Relaxed structures: Ti3Nb2V2N7

Hydrostatic pressure was applied to Ti3Nb2V2N7. The atoms and the lattice relaxed at each pressure.

Ti3Nb2V2N7 (R3m), at 5 GPa, relaxed in r2SCAN (VASP):
{"group": "R3m", "cell": {"a": 2.982, "c": 51.659}, "sites": [["N", "3a", 0, 0, 0.0672], ["N", "3a", 0, 0, 0.2128], ["N", "3a", 0, 0, 0.3566], ["N", "3a", 0, 0, 0.4996], ["N", "3a", 0, 0, 0.6452], ["N", "3a", 0, 0, 0.7862], ["N", "3a", 0, 0, 0.9324], ["Nb", "3a", 0, 0, 0.4268], ["Nb", "3a", 0, 0, 0.5725], ["Ti", "3a", 0, 0, 0.1425], ["Ti", "3a", 0, 0, 0.2886], ["Ti", "3a", 0, 0, 0.8567], ["V", "3a", 0, 0, 0.0009], ["V", "3a", 0, 0, 0.7122]]}

Ti3Nb2V2N7 (R3m), at 5 GPa, relaxed in PBEsol (VASP):
{"group": "R3m", "cell": {"a": 2.964, "c": 51.156}, "sites": [["N", "3a", 0, 0, 0.0678], ["N", "3a", 0, 0, 0.214], ["N", "3a", 0, 0, 0.3547], ["N", "3a", 0, 0, 0.5004], ["N", "3a", 0, 0, 0.6434], ["N", "3a", 0, 0, 0.787], ["N", "3a", 0, 0, 0.9328], ["Nb", "3a", 0, 0, 0.4275], ["Nb", "3a", 0, 0, 0.5732], ["Ti", "3a", 0, 0, 0.1434], ["Ti", "3a", 0, 0, 0.7114], ["Ti", "3a", 0, 0, 0.8574], ["V", "3a", 0, 0, 0.2878], ["V", "3a", 0, 0, 0.9992]]}

Ti3Nb2V2N7 (R3m), at 10 GPa, relaxed in r2SCAN (VASP):
{"group": "R3m", "cell": {"a": 2.967, "c": 51.417}, "sites": [["N", "3a", 0, 0, 0.0671], ["N", "3a", 0, 0, 0.2128], ["N", "3a", 0, 0, 0.3566], ["N", "3a", 0, 0, 0.4996], ["N", "3a", 0, 0, 0.6452], ["N", "3a", 0, 0, 0.7862], ["N", "3a", 0, 0, 0.9324], ["Nb", "3a", 0, 0, 0.4268], ["Nb", "3a", 0, 0, 0.5725], ["Ti", "3a", 0, 0, 0.1426], ["Ti", "3a", 0, 0, 0.2886], ["Ti", "3a", 0, 0, 0.8566], ["V", "3a", 0, 0, 0.0009], ["V", "3a", 0, 0, 0.7121]]}

Ti3Nb2V2N7 (R3m), at 10 GPa, relaxed in PBEsol (VASP):
{"group": "R3m", "cell": {"a": 2.95, "c": 50.913}, "sites": [["N", "3a", 0, 0, 0.0672], ["N", "3a", 0, 0, 0.213], ["N", "3a", 0, 0, 0.3566], ["N", "3a", 0, 0, 0.4996], ["N", "3a", 0, 0, 0.6454], ["N", "3a", 0, 0, 0.786], ["N", "3a", 0, 0, 0.9322], ["Nb", "3a", 0, 0, 0.4268], ["Nb", "3a", 0, 0, 0.5725], ["Ti", "3a", 0, 0, 0.1426], ["Ti", "3a", 0, 0, 0.2886], ["Ti", "3a", 0, 0, 0.8566], ["V", "3a", 0, 0, 0.0008], ["V", "3a", 0, 0, 0.7122]]}

Ti3Nb2V2N7 (R3m), at 20 GPa, relaxed in r2SCAN (VASP):
{"group": "R3m", "cell": {"a": 2.941, "c": 50.975}, "sites": [["N", "3a", 0, 0, 0.0675], ["N", "3a", 0, 0, 0.2137], ["N", "3a", 0, 0, 0.3547], ["N", "3a", 0, 0, 0.5004], ["N", "3a", 0, 0, 0.6434], ["N", "3a", 0, 0, 0.7873], ["N", "3a", 0, 0, 0.933], ["Nb", "3a", 0, 0, 0.4275], ["Nb", "3a", 0, 0, 0.5732], ["Ti", "3a", 0, 0, 0.1434], ["Ti", "3a", 0, 0, 0.7114], ["Ti", "3a", 0, 0, 0.8574], ["V", "3a", 0, 0, 0.2879], ["V", "3a", 0, 0, 0.9991]]}

Ti3Nb2V2N7 (R3m), at 20 GPa, relaxed in PBEsol (VASP):
{"group": "R3m", "cell": {"a": 2.923, "c": 50.488}, "sites": [["N", "3a", 0, 0, 0.0677], ["N", "3a", 0, 0, 0.2139], ["N", "3a", 0, 0, 0.3546], ["N", "3a", 0, 0, 0.5004], ["N", "3a", 0, 0, 0.6434], ["N", "3a", 0, 0, 0.7871], ["N", "3a", 0, 0, 0.9329], ["Nb", "3a", 0, 0, 0.4275], ["Nb", "3a", 0, 0, 0.5732], ["Ti", "3a", 0, 0, 0.1435], ["Ti", "3a", 0, 0, 0.7114], ["Ti", "3a", 0, 0, 0.8573], ["V", "3a", 0, 0, 0.2878], ["V", "3a", 0, 0, 0.9992]]}
